Crystal record: La2CdS4 (Fd-3m)

This crystal was modelled from Lu2CdS4 (Fd-3m) by replacing Lu by La.

We optimised the atoms and lattice with plane-wave PBE in VASP, keeping the symmetry. We then ran the hybrid HSE06 (VASP) on the result. For comparison we relaxed it with the machine-learned potential MACE-MPA-0.

Computing times, on virtual CPUs of a shared server
Method | k-points | One run
PBE (VASP) | 4×4×4 | 2.5 min on 4 CPUs
HSE06 (VASP) | 2×2×2 | 4.8 min on 6 CPUs
MACE-MPA-0 | n/a | under 1 s on 1 CPU
One run is the wall time to compute the 14-atom cell from scratch, at fixed geometry with those k-points, plus any analysis of its bands, orbitals and charges, which differs between methods.

The formation energy's elemental references include the S8 molecule.

The crystal is cubic (Fd-3m). Its primitive cell in extended XYZ format, in Å:
14
Lattice="0 5.889 5.889 5.889 0 5.889 5.889 5.889 0" pbc="T T T"
S 10.252 10.252 10.252
S 4.47 7.308 7.308
S 7.308 7.308 4.47
S 7.308 4.47 7.308
S 7.415 7.415 10.252
S 7.415 10.252 7.415
S 4.47 4.47 4.47
S 10.252 7.415 7.415
Cd 0 0 0
Cd 2.945 2.945 2.945
La 7.361 4.417 4.417
La 7.361 7.361 7.361
La 4.417 7.361 4.417
La 4.417 4.417 7.361

At 0 K, PBE finds no imaginary vibration at the zone centre.

Property | Method and value
Band gap (eV) | PBE gives 1.14, HSE06 gives 2.03
Formation energy (eV/atom) | PBE gives −1.658, MACE-MPA-0 gives −1.663
Volume per atom (Å³) | PBE gives 29.18, MACE-MPA-0 gives 29.26
Bulk modulus (GPa) | PBE gives 53, MACE-MPA-0 gives 52
Harmonic-mean electron mass (m_e) | PBE gives 0.255

In PBE the gap is direct; the valence edge is mainly S p; the conduction edge is mainly La d and Cd s. The hybrid HSE06@PBE in the program GPAW has no result, as it didn't converge within the allowed steps.